Na6HgSn2 (C2/m)

This crystal was modelled from Na6ZnSn2 (C2/m) by replacing Zn by Hg.

How was it computed?
VASP relaxed the cell in r2SCAN, with PBE PAW potentials (Na_pv, Sn_d, Hg), a 450 eV cutoff, Gaussian smearing of 0.1 eV. A copy was also relaxed with PBEsol (GPAW) and the machine-learned potential MACE-MPA-0.

Computing times, on virtual CPUs of a shared Intel Xeon server
Method | k-points | One run
r2SCAN (VASP) | 7×7×4 | not given
PBEsol (GPAW) | 7×7×4 | 2 min on 6 CPUs
revTPSS (VASP) | 7×7×4 | not given
MACE-MPA-0 | n/a | under 1 s on 1 CPU
One run is the wall time to compute the 9-atom cell from scratch, at fixed geometry with those k-points, plus any analysis of its bands, orbitals and charges, which differs between methods.

The density of states is a broadened average over interpolated bands, and can be 20% or more from the value at the Fermi level itself.

Where are the atoms?
The crystal is monoclinic (C2/m). Its primitive cell in extended XYZ format, in Å:
9
Lattice="5.0761 -2.7234 0.0546 5.0761 2.7234 0.0546 -1.2659 0 9.3214" pbc="T T T"
Na 4.513 0 2.654
Na 0.964 0 5.577
Na 1.837 0 8.744
Na 7.923 0 3.854
Na 4.373 0 6.776
Na 7.049 0 0.686
Hg 0 0 0
Sn 1.281 0 2.429
Sn 7.606 0 7.002

What is known of its stability?
At 0 K, MACE-MPA-0 finds no imaginary vibration in a supercell of 36 atoms.

What does the calculation predict?
Property | r2SCAN | PBEsol | MACE-MPA-0
Formation energy (eV/atom) | −0.262 | −0.208 | −0.197
Volume per atom (Å³) | 28.68 | 28.30 | 29.80
Bulk modulus (GPa) | n/a | n/a | 20
Density of states at E_F (states/eV per atom) | 0.10 | 0.17 | n/a

It has no band gap in r2SCAN. Local-orbital PBEsol in the program CP2K has no result, as its relaxation didn't settle in 14 steps.